Relaxed structures: CoPd

The Co and Pd atoms of CoPd were arranged in different patterns on the sites that they share. All patterns used one cell of 8 atoms, and the atoms and the lattice relaxed.

CoPd (Imma), spin-polarized, relaxed in PBE (VASP):
{"group": "Imma", "cell": {"a": 5.337, "b": 7.536, "c": 5.299}, "sites": [["Co", "4b", 0, 0, 0.5], ["Co", "4c", 0.25, 0.25, 0.25], ["Pd", "4a", 0, 0, 0], ["Pd", "4d", 0.25, 0.25, 0.75]]}

CoPd (Fd-3m), spin-polarized, relaxed in PBE (VASP):
{"group": "Fd-3m", "origin": 2, "cell": {"a": 7.533}, "sites": [["Co", "16c", 0, 0, 0], ["Pd", "16d", 0, 0, 0.5]]}
